Monoclinic Fe2Pt3Ni2 from first principles

The starting structure is that of Ni (Fm-3m), with 3/7 of the Ni replaced by Pt and 2/7 of the Ni replaced by Fe in one ordered arrangement.

We optimised the atoms and lattice with plane-wave PBEsol in Quantum ESPRESSO, keeping the symmetry. We then ran r2SCAN (VASP) and rMS-RPBEl (VASP) on the result. For comparison we relaxed it with the machine-learned potential PET-OMat-S.

Computing times, on virtual CPUs of a shared Intel Xeon server
Method | k-points | One run
PBEsol (Quantum ESPRESSO) | 14×14×5 | 11 min on 16 CPUs
r2SCAN (VASP) | 14×14×5 | not given
rMS-RPBEl (VASP) | 14×14×5 | not given
PET-OMat-S | n/a | under 1 s on 1 CPU
PBEsol+DMFT (w2dynamics) | 14×14×4 | not given
One run is the wall time to compute the 7-atom cell from scratch, at fixed geometry with those k-points, plus any analysis of its bands, orbitals and charges, which differs between methods. DMFT's k-points and times are for primitive cells, which can have fewer atoms, and one run covers its bands and all the iterations of its loop.

rMS-RPBEl is a regularised meta-GGA “made simple”, meant for molecules on metals. The density of states is a broadened average over interpolated bands, and can be 20% or more from the value at the Fermi level itself. The spins were started parallel, and another order may lie lower. The k-mesh alone can make changes of about 3% in the density of states, so its trend here is hardly resolved.

The crystal is monoclinic, Cm (No. 8), with a = 8.700 Å, b = 2.672 Å, c = 7.785 Å, β = 94.6°. Its sites are Fe 2a (0.000, 0, 0.002), 2a (0.567, 0, 0.302); Ni 2a (0.855, 0, 0.425), 2a (0.147, 0, 0.558); Pt 2a (0.432, 0, 0.697), 2a (0.284, 0, 0.157), 2a (0.714, 0, 0.858).

Property | Method and value
Formation energy (eV/atom) | PBEsol gives −0.095, PET-OMat-S gives −0.112
Spin moment per atom (μB) | PBEsol gives 1.14, r2SCAN gives 1.22, rMS-RPBEl gives 1.19
Volume per atom (Å³) | PBEsol gives 12.89, PET-OMat-S gives 13.41
Bulk modulus (GPa) | PET-OMat-S gives 118
Density of states at E_F (states/eV per atom) | PBEsol gives 1.03, r2SCAN gives 0.79, rMS-RPBEl gives 0.84

It has no band gap in PBEsol, and the states at the Fermi level are mainly Ni d, Pt d and Fe d. The force field EAM disagrees on the bulk modulus, giving 185 GPa. Dynamical mean-field theory (PBEsol+DMFT in w2dynamics; U = 6.6 eV and J = 0.82 eV on Fe d; U = 8.5 eV and J = 0.93 eV on Ni d) describes the paramagnet at 600 K. Such results depend on U and J. The paramagnet is a bad metal, in which d electrons of Fe scatter too strongly to form quasiparticles, so it has no mass enhancement. It has unscreened d moments of up to 2.6 μB.

At 0 K, PET-OMat-S finds no imaginary vibration in a supercell of 56 atoms.